CrFe3Ir4 (I4/mmm)

The starting structure is a calculated one from the Alexandria database (agm006072911).

We optimised the atoms and lattice with plane-wave PBEsol in our DFT code, keeping the symmetry. We then ran BEEF-vdW (VASP) on the result. For comparison we relaxed it with the machine-learned potential PET-OMat-S.

Computing times, on virtual CPUs of a shared AMD EPYC server
Method | k-points | One run
PBEsol (our DFT code) | 10×10×10 | 1.9 min on 1 CPU
BEEF-vdW (VASP) | 10×10×10 | not given
r2SCAN (VASP) | 10×10×10 | not given
r2SCAN+SOC (VASP) | 10×10×10 | not given
PET-OMat-S | n/a | under 1 s on 1 CPU
PBEsol+DMFT (w2dynamics) | 10×10×10 | not given
One run is the wall time to compute the 8-atom cell from scratch, at fixed geometry with those k-points, plus any analysis of its bands, orbitals and charges, which differs between methods. DMFT's k-points and times are for primitive cells, which can have fewer atoms, and one run covers its bands and all the iterations of its loop.

BEEF-vdW is a GGA with nonlocal correlation for dispersion forces, fitted with surface chemistry in mind. The density of states is a broadened average over interpolated bands, and can be 20% or more from the value at the Fermi level itself. Bulk CrFe3Ir4 was computed with parallel spins. At its relaxed geometry under PBEsol, the lower of two antiparallel starts ends within 15 meV per magnetic atom, so the true order is left open.

The crystal is tetragonal (I4/mmm). Its primitive cell in POSCAR format:
CrFe3Ir4
1.0
0 -3.7357 0
-3.7357 0 0
1.8678 -1.8678 -7.2071
Cr Fe Ir
1 3 4
Direct
0 0 0
0.5 0.5 0
0.2516 0.7484 0.4969
0.7484 0.2516 0.5031
0.6233 0.8767 0.7534
0.3767 0.1233 0.2466
0.1233 0.3767 0.7534
0.8767 0.6233 0.2466

At 0 K, PBEsol finds no imaginary vibration at the zone centre.

Formation energy (eV/atom): PET-OMat-S gives −0.115
Spin moment per atom (μB): BEEF-vdW gives 0.65
Volume per atom (Å³): PET-OMat-S gives 12.62
Bulk modulus (GPa): PET-OMat-S gives 237
Density of states at E_F (states/eV per atom): BEEF-vdW gives 1.09

The hybrid HSE06 in our DFT code has no result, as its electronic state failed the program's own checks. The hybrid HSEsol in our DFT code has no result, as its electronic state failed the program's own checks. Dynamical mean-field theory (PBEsol+DMFT in w2dynamics; U = 4.5 eV and J = 0.7 eV on Cr d; U = 6.6 eV and J = 0.82 eV on Fe d) describes the paramagnet at 600 K. Such results depend on U and J. The paramagnet is a metal whose quasiparticles are damped, so its mass enhancement is rough. It has a mass enhancement of 2.0 and unscreened d moments of up to 1.2 μB.